Hexagonal CdMgPF from first principles

This crystal was built from CdHgAsCl (P3m1; itself made from CdS by substitution) by replacing Cl by F, then replacing As by P, then replacing Hg by Mg.

The geometry is from LDA (VASP, 520 eV cutoff) under symmetry constraints. Values from the machine-learned potential PET-MAD-S 1.6 follow a separate relaxation.

Computing times, on virtual CPUs of a shared server
Method | k-points | One run
LDA (VASP) | 11×11×8 | 61 s on 1 CPU
PET-MAD-S 1.6 | n/a | under 1 s on 1 CPU
One run is the wall time to compute the 4-atom cell from scratch, at fixed geometry with those k-points, plus any analysis of its bands, orbitals and charges, which differs between methods.

A machine-learned potential finds that this structure, once disturbed, distorts and gains at least 34 meV per atom. The formation energy's elemental references include orthorhombic P.

The crystal is hexagonal, P-6m2 (No. 187), with a = 4.379 Å, c = 4.722 Å. Its sites are F 1b (0, 0, 1/2); P 1e (2/3, 1/3, 0); Cd 1f (2/3, 1/3, 1/2); Mg 1a (0, 0, 0). Mg has 2 F at 2.36 and 3 P at 2.53 Å; Cd has 3 F at 2.53 and 2 P at 2.36 Å.

Property | Method and value
Band gap (eV) | LDA gives 0.40
Formation energy (eV/atom) | LDA gives −1.194, PET-MAD-S 1.6 gives −1.319
Volume per atom (Å³) | LDA gives 19.60, PET-MAD-S 1.6 gives 20.53
Harmonic-mean electron mass (m_e) | LDA gives 0.212
Harmonic-mean hole mass (m_e) | LDA gives 0.66

In LDA the gap is indirect; the valence edge is mainly P p; the conduction edge is mainly Cd s and P s.

At 0 K, PET-MAD-S 1.6 finds it unstable, with imaginary vibration at the zone centre (down to 200i cm⁻¹).